Relaxed structures: TaFe4Zn

One point defect at a time was put into TaFe4Zn: Zn vacancy; Ta vacancy; N interstitial. The perfect cell has 24 atoms. Its lattice was held, and the atoms relaxed.

TaFe4Zn (F-43m), spin-polarized, relaxed in r2SCAN+rVV10:
{"group": "F-43m", "cell": {"a": 6.711}, "sites": [["Fe", "16e", 0.1244, 0.1244, 0.3756], ["Ta", "4a", 0, 0, 0], ["Zn", "4d", 0.25, 0.25, 0.75]]}

A neutral Zn vacancy in TaFe4Zn (F-43m), 24-atom cell, spin-polarized, relaxed in r2SCAN:
{"group": "P-43m", "cell": {"a": 6.736}, "sites": [["Fe", "4e", 0.1255, 0.1255, 0.1255], ["Fe", "12i", 0.1257, 0.3743, 0.3743], ["Ta", "4e", 0.254, 0.254, 0.746], ["Zn", "3d", 0, 0, 0.5]]}

A neutral Zn vacancy in TaFe4Zn (F-43m), 24-atom cell, spin-polarized, relaxed in PBEsol:
{"group": "P-43m", "cell": {"a": 6.618}, "sites": [["Fe", "4e", 0.1256, 0.1256, 0.1256], ["Fe", "12i", 0.1258, 0.3743, 0.3743], ["Ta", "4e", 0.2548, 0.2548, 0.7452], ["Zn", "3d", 0, 0, 0.5]]}

A neutral Zn vacancy in TaFe4Zn (F-43m), 24-atom cell, spin-polarized, relaxed in r2SCAN+rVV10:
{"group": "P-43m", "cell": {"a": 6.711}, "sites": [["Fe", "4e", 0.1256, 0.1256, 0.1256], ["Fe", "12i", 0.1259, 0.3743, 0.3743], ["Ta", "4e", 0.2541, 0.2541, 0.7459], ["Zn", "3d", 0, 0, 0.5]]}

A neutral Ta vacancy in TaFe4Zn (F-43m), 24-atom cell, spin-polarized, relaxed in r2SCAN:
{"group": "P-43m", "cell": {"a": 6.736}, "sites": [["Fe", "4e", 0.3757, 0.3757, 0.3757], ["Fe", "12i", 0.1255, 0.1255, 0.3765], ["Ta", "3c", 0, 0.5, 0.5], ["Zn", "4e", 0.2443, 0.2443, 0.7557]]}

A neutral Ta vacancy in TaFe4Zn (F-43m), 24-atom cell, spin-polarized, relaxed in PBEsol:
{"group": "P-43m", "cell": {"a": 6.618}, "sites": [["Fe", "4e", 0.3765, 0.3765, 0.3765], ["Fe", "12i", 0.1263, 0.1263, 0.3779], ["Ta", "3c", 0, 0.5, 0.5], ["Zn", "4e", 0.2384, 0.2384, 0.7616]]}

A neutral Ta vacancy in TaFe4Zn (F-43m), 24-atom cell, spin-polarized, relaxed in r2SCAN+rVV10:
{"group": "P-43m", "cell": {"a": 6.711}, "sites": [["Fe", "4e", 0.3757, 0.3757, 0.3757], ["Fe", "12i", 0.1254, 0.1254, 0.3761], ["Ta", "3c", 0, 0.5, 0.5], ["Zn", "4e", 0.2441, 0.2441, 0.7559]]}

A neutral N interstitial in TaFe4Zn (F-43m), 24-atom cell, spin-polarized, relaxed in r2SCAN:
{"group": "R3m", "cell": {"a": 9.526, "c": 11.666}, "sites": [["Fe", "3a", 0, 0, 0.376], ["Fe", "9b", 0.0009, 0.5004, 0.3687], ["Fe", "9b", 0.0832, 0.1665, 0.5377], ["Fe", "9b", 0.1749, 0.0875, 0.2146], ["Fe", "18c", 0.0818, 0.4144, 0.5337], ["N", "3a", 0, 0, 0.1258], ["Ta", "3a", 0, 0, 0.9624], ["Ta", "9b", 0.002, 0.501, 0.9952], ["Zn", "3a", 0, 0, 0.73], ["Zn", "9b", 0.1693, 0.3387, 0.078]]}

A neutral N interstitial in TaFe4Zn (F-43m), 24-atom cell, spin-polarized, relaxed in PBEsol:
{"group": "R3m", "cell": {"a": 9.359, "c": 11.463}, "sites": [["Fe", "3a", 0, 0, 0.3787], ["Fe", "9b", 0.0835, 0.1669, 0.5382], ["Fe", "9b", 0.1681, 0.3361, 0.701], ["Fe", "9b", 0.1753, 0.0877, 0.2168], ["Fe", "18c", 0.0007, 0.2524, 0.8651], ["N", "3a", 0, 0, 0.1273], ["Ta", "3a", 0, 0, 0.96], ["Ta", "9b", 0.0009, 0.5004, 0.9958], ["Zn", "3a", 0, 0, 0.7293], ["Zn", "9b", 0.1674, 0.3348, 0.0788]]}

A neutral N interstitial in TaFe4Zn (F-43m), 24-atom cell, spin-polarized, relaxed in r2SCAN+rVV10:
{"group": "R3m", "cell": {"a": 9.49, "c": 11.623}, "sites": [["Fe", "3a", 0, 0, 0.3765], ["Fe", "9b", 0.0834, 0.1667, 0.5378], ["Fe", "9b", 0.1667, 0.3334, 0.7019], ["Fe", "9b", 0.1749, 0.0874, 0.2151], ["Fe", "18c", 0.0816, 0.4146, 0.5333], ["N", "3a", 0, 0, 0.126], ["Ta", "3a", 0, 0, 0.9619], ["Ta", "9b", 0.002, 0.501, 0.9953], ["Zn", "3a", 0, 0, 0.7299], ["Zn", "9b", 0.1689, 0.3377, 0.0782]]}
